Relaxed structures: Ag

Hydrostatic pressure was applied to Ag. The atoms and the lattice relaxed at each pressure.

Ag (Fm-3m), at 5 GPa, relaxed in PBEsol (our DFT code):
{"group": "Fm-3m", "cell": {"a": 4.004}, "sites": [["Ag", "4a", 0, 0, 0]]}

Ag (Fm-3m), at 5 GPa, relaxed in PBE+D3(BJ) (VASP):
{"group": "Fm-3m", "cell": {"a": 4.017}, "sites": [["Ag", "4a", 0, 0, 0]]}

Ag (Fm-3m), at 10 GPa, relaxed in PBEsol (our DFT code):
{"group": "Fm-3m", "cell": {"a": 3.962}, "sites": [["Ag", "4a", 0, 0, 0]]}

Ag (Fm-3m), at 10 GPa, relaxed in PBE+D3(BJ) (VASP):
{"group": "Fm-3m", "cell": {"a": 3.973}, "sites": [["Ag", "4a", 0, 0, 0]]}

Ag (Fm-3m), at 10 GPa, relaxed in r2SCAN (our DFT code):
{"group": "Fm-3m", "cell": {"a": 3.999}, "sites": [["Ag", "4a", 0, 0, 0]]}

Ag (Fm-3m), at 15 GPa, relaxed in PBEsol (our DFT code):
{"group": "Fm-3m", "cell": {"a": 3.927}, "sites": [["Ag", "4a", 0, 0, 0]]}

Ag (Fm-3m), at 15 GPa, relaxed in PBE+D3(BJ) (VASP):
{"group": "Fm-3m", "cell": {"a": 3.936}, "sites": [["Ag", "4a", 0, 0, 0]]}

Ag (Fm-3m), at 15 GPa, relaxed in r2SCAN (our DFT code):
{"group": "Fm-3m", "cell": {"a": 3.961}, "sites": [["Ag", "4a", 0, 0, 0]]}

Ag (Fm-3m), at 20 GPa, relaxed in PBEsol (our DFT code):
{"group": "Fm-3m", "cell": {"a": 3.896}, "sites": [["Ag", "4a", 0, 0, 0]]}

Ag (Fm-3m), at 20 GPa, relaxed in PBE+D3(BJ) (VASP):
{"group": "Fm-3m", "cell": {"a": 3.904}, "sites": [["Ag", "4a", 0, 0, 0]]}

Ag (Fm-3m), at 20 GPa, relaxed in r2SCAN (our DFT code):
{"group": "Fm-3m", "cell": {"a": 3.927}, "sites": [["Ag", "4a", 0, 0, 0]]}
